Computed properties of Ni4Au2CuAgPb8 (C2/m)

Ni4Au2CuAgPb8 was modelled from Ni2AuAgSn4 (P2/m; itself made from NiAuSn2 by substitution) by replacing Sn by Pb, then replacing 50% of the Ag by Cu in an ordered pattern.

The geometry is from r2SCAN (our DFT code, 500 eV cutoff) under symmetry constraints. Single-point runs followed with the hybrid HSE06 (our DFT code). Values from PBEsol (our DFT code) follow a separate relaxation.

Computing times, on virtual CPUs of a shared AMD EPYC server
Method | k-points | One run
r2SCAN (our DFT code) | 5×5×5 | 2.6 min on 2 CPUs
r2SCAN (GPAW) | 5×5×5 | not given
PBEsol (our DFT code) | 5×5×5 | 2.5 min on 1 CPU
r2SCAN (our DFT code, second run) | 5×5×5 | 76 s on 2 CPUs
HSE06 (our DFT code) | 5×5×5 | 2.2 min on 12 CPUs
One run is the wall time to compute the 16-atom cell from scratch, at fixed geometry with those k-points, plus any analysis of its bands, orbitals and charges, which differs between methods.

The properties listed below are for a state with no moment on Ni. HSE06 tends to make a metal's bands too wide and its moments too large, so a GGA is often nearer to measurement. The density of states is a broadened average over interpolated bands, and can be 20% or more from the value at the Fermi level itself.

data_Ni4Au2CuAgPb8
_symmetry_space_group_name_H-M 'C2/m'
_symmetry_Int_Tables_number 12
_cell_length_a 10.645
_cell_length_b 8.609
_cell_length_c 9.117
_cell_angle_alpha 90
_cell_angle_beta 125.58
_cell_angle_gamma 90
loop_
_atom_site_label
_atom_site_fract_x
_atom_site_fract_y
_atom_site_fract_z
Ni1 0.7443 0 0.0004
Ni2 0 0.2471 0.5
Cu1 0 0.5 0
Ag1 0 0 0
Pb1 0.4433 0.2448 0.1608
Pb2 0.196 0 0.6741
Pb3 0.3116 0 0.3327
Au1 0.25 0.25 0.5

Property | Method and value
Formation energy (eV/atom) | r2SCAN gives 0.063, PBEsol gives 0.071
Volume per atom (Å³) | r2SCAN gives 21.23, PBEsol gives 20.75
Bulk modulus (GPa) | PBEsol gives 84
Density of states within 0.4 eV of E_F (states/eV per atom) | r2SCAN gives 0.54, HSE06 gives 0.44, PBEsol gives 0.55

It has no band gap in r2SCAN. It has none in HSE06 either. The machine-learned potential MACE-MPA-0 disagrees on the bulk modulus, giving 60 GPa. The force field EAM has no result, as it relaxes the crystal to another structure.

At 0 K, PBEsol finds no imaginary vibration at the zone centre. In r2SCAN it is unstable against its elements.